Relaxed structures: HfTa6Mo2

Films of HfTa6Mo2 were cut with (001) or (100) faces. Each has the bulk's composition, and bare surfaces. Indices refer to the conventional cell of the ordered crystal (C2/m). The in-plane lattice was held at the bulk's, and all atoms relaxed.

HfTa6Mo2 (C2/m), relaxed in PBEsol:
{"group": "C2/m", "cell": {"a": 10.37, "b": 3.228, "c": 9.901, "beta": 108.75}, "sites": [["Hf", "2a", 0, 0, 0], ["Mo", "4i", 0.169, 0.5, 0.228], ["Ta", "4i", 0.008, 0, 0.3319], ["Ta", "4i", 0.1689, 0.5, 0.5633], ["Ta", "4i", 0.1777, 0.5, 0.8814]]}

The (001) surface of HfTa6Mo2 (C2/m), 9.4 Å film, relaxed in r2SCAN:
9
Lattice="5.4737 0.0026 0 -0.9658 3.1023 0 0 0 21.1857" pbc="T T F"
Ta -0.372 1.586 6.664
Ta 2.51 2.483 7.453
Mo 0.972 0.303 8.437
Ta 4.05 1.261 9.47
Hf 1.446 2.152 10.593
Ta 4.315 3.045 11.716
Mo 2.885 0.898 12.748
Ta 0.382 1.82 13.732
Ta 3.264 2.718 14.521

The (001) surface of HfTa6Mo2 (C2/m), 9.4 Å film, relaxed in PBEsol:
9
Lattice="5.4301 0 0 -0.9596 3.0823 0 0 0 21.1857" pbc="T T F"
Ta -0.362 1.578 6.687
Ta 2.494 2.467 7.478
Mo 0.966 0.301 8.461
Ta 4.011 1.249 9.48
Hf 1.433 2.137 10.593
Ta 4.286 3.025 11.705
Mo 2.86 0.89 12.724
Ta 0.373 1.807 13.707
Ta 3.229 2.696 14.498

The (100) surface of HfTa6Mo2 (C2/m), 9.8 Å film, relaxed in r2SCAN:
18
Lattice="9.9837 0 0 0 3.2492 0 0 0 21.4014" pbc="T T F"
Ta 9.665 0 6.562
Ta 6.861 0 6.686
Mo 3.494 0 6.871
Ta 5.015 1.625 8.125
Hf 1.625 1.625 8.178
Ta 8.379 1.625 8.365
Ta 3.436 0 9.912
Ta 6.597 0 9.897
Mo 9.981 0 9.927
Ta 1.604 1.625 11.489
Mo 5.043 1.625 11.474
Ta 8.426 1.625 11.505
Ta 6.644 0 13.036
Hf 3.415 0 13.223
Ta 0.024 0 13.276
Mo 1.546 1.625 14.53
Ta 8.162 1.625 14.715
Ta 5.359 1.625 14.839

The (100) surface of HfTa6Mo2 (C2/m), 9.8 Å film, relaxed in PBEsol:
18
Lattice="9.9008 0 0 0 3.2282 0 0 0 21.4014" pbc="T T F"
Ta 9.567 0 6.603
Ta 6.741 0 6.697
Mo 3.511 0 6.886
Hf 1.623 1.614 8.169
Ta 4.975 1.614 8.194
Ta 8.288 1.614 8.362
Ta 3.393 0 9.922
Ta 6.554 0 9.91
Mo 9.894 0 9.888
Ta 1.605 1.614 11.479
Mo 5.004 1.614 11.514
Ta 8.344 1.614 11.491
Ta 6.611 0 13.039
Ta 0.023 0 13.207
Hf 3.375 0 13.232
Mo 1.487 1.614 14.515
Ta 8.158 1.614 14.704
Ta 5.332 1.614 14.799
